Relaxed structures: InGa2Al2As5

Films of InGa2Al2As5 with (11-20) faces were cut to different thicknesses. Each has the bulk's composition, and bare surfaces. Indices refer to the conventional cell of the ordered crystal (R3m). The in-plane lattice was held at the bulk's, and all atoms relaxed.

The (11-20) surface of InGa2Al2As5 (R3m), 4.1 Å film, relaxed in PBEsol (VASP):
20
Lattice="16.807 0 0 -0.9843 6.9757 0 0 0 15.0338" pbc="T T F"
As 4.275 1.609 6.071
As 11.005 0.236 6.301
As 13.946 2.957 6.313
As 7.096 4.429 6.294
As 0.068 5.643 6.279
Al 6.328 2.292 7.207
In 2.387 6.423 7.237
Ga 13.146 0.863 7.261
Ga 16.098 3.557 7.28
Al 9.213 5.125 7.279
Ga 16.59 0.069 7.753
Al 9.706 1.638 7.755
In 2.879 2.935 7.797
Ga 12.654 4.351 7.772
Al 5.836 5.78 7.827
As 7.588 0.941 8.74
As 10.513 3.724 8.733
As 13.454 6.445 8.721
As 0.56 2.155 8.755
As 3.783 5.097 8.962

The (11-20) surface of InGa2Al2As5 (R3m), 6.1 Å film, relaxed in PBEsol (VASP):
30
Lattice="16.807 0 0 -0.9843 6.9757 0 0 0 17.0675" pbc="T T F"
As 4.091 1.864 6.091
As 10.849 0.37 6.313
As 13.781 3.11 6.311
As 6.973 4.575 6.304
As -0.184 5.885 6.287
In 2.344 6.435 6.738
Ga 13.149 0.839 6.939
Al 6.348 2.291 6.898
Ga 16.086 3.595 6.93
Al 9.26 5.069 6.951
As 7.58 0.914 8.534
Al 10.06 1.212 8.534
As 0.561 2.223 8.534
In 3.222 2.585 8.534
As 10.532 3.673 8.534
Ga 13.005 3.978 8.534
As 3.757 5.148 8.534
Al 6.221 5.409 8.534
As 13.445 6.44 8.534
Ga -0.886 6.73 8.534
Ga 13.149 0.839 10.128
Ga 16.086 3.595 10.138
Al 9.26 5.069 10.117
Al 6.348 2.291 10.17
In 2.344 6.435 10.329
As 10.849 0.37 10.755
As 13.781 3.11 10.757
As 6.973 4.575 10.764
As -0.184 5.885 10.781
As 4.091 1.864 10.977

The (11-20) surface of InGa2Al2As5 (R3m), 8.1 Å film, relaxed in PBEsol (VASP):
40
Lattice="16.807 0 0 -0.9843 6.9757 0 0 0 19.1013" pbc="T T F"
As 4.126 1.835 5.973
As 10.873 0.358 6.308
As 13.751 3.12 6.322
As 6.973 4.575 6.301
As -0.189 5.885 6.283
In 2.308 6.498 6.842
Al 6.296 2.33 6.986
Ga 16.016 3.645 7.043
Ga 13.122 0.885 7.067
Al 9.209 5.12 7.085
In 3.107 2.68 8.269
Al 10.003 1.287 8.417
Al 6.133 5.49 8.424
Ga -0.946 6.82 8.438
Ga 12.918 4.063 8.45
As 7.546 0.966 8.583
As 0.501 2.284 8.583
As 10.473 3.722 8.618
As 3.697 5.194 8.599
As 13.413 6.49 8.611
As 10.965 0.234 10.483
As 4.189 1.706 10.502
As 13.905 3.002 10.491
As 7.054 4.454 10.518
As 0.009 5.771 10.518
Ga 13.41 0.575 10.651
Al 6.626 2.003 10.677
Ga -0.454 3.332 10.663
Al 9.511 4.775 10.684
In 2.615 6.168 10.832
Al 9.701 1.632 12.016
Ga 12.63 4.373 12.034
Ga 16.508 0.157 12.059
Al 5.804 5.817 12.115
In 2.8 3.01 12.259
As 7.465 1.087 12.8
As 0.303 2.397 12.818
As 10.381 3.846 12.793
As 13.258 6.608 12.779
As 3.634 5.323 13.128
